Relaxed structures: CrTi2ZrN4

In CrTi2ZrN4, every Zr atom was replaced by Mo or Hf. Each began in the structure of CrTi2ZrN4, and the atoms and the lattice relaxed within its symmetry.

CrTi2MoN4 (R3m), held on the lattice of CrTi2ZrN4, spin-polarized, relaxed in PBEsol (VASP):
{"group": "R3m", "cell": {"a": 3.046, "c": 28.945}, "sites": [["Cr", "3a", 0, 0, 0.5052], ["Mo", "3a", 0, 0, 0.7494], ["N", "3a", 0, 0, 0.1277], ["N", "3a", 0, 0, 0.3725], ["N", "3a", 0, 0, 0.6239], ["N", "3a", 0, 0, 0.8725], ["Ti", "3a", 0, 0, 0.0013], ["Ti", "3a", 0, 0, 0.2476]]}
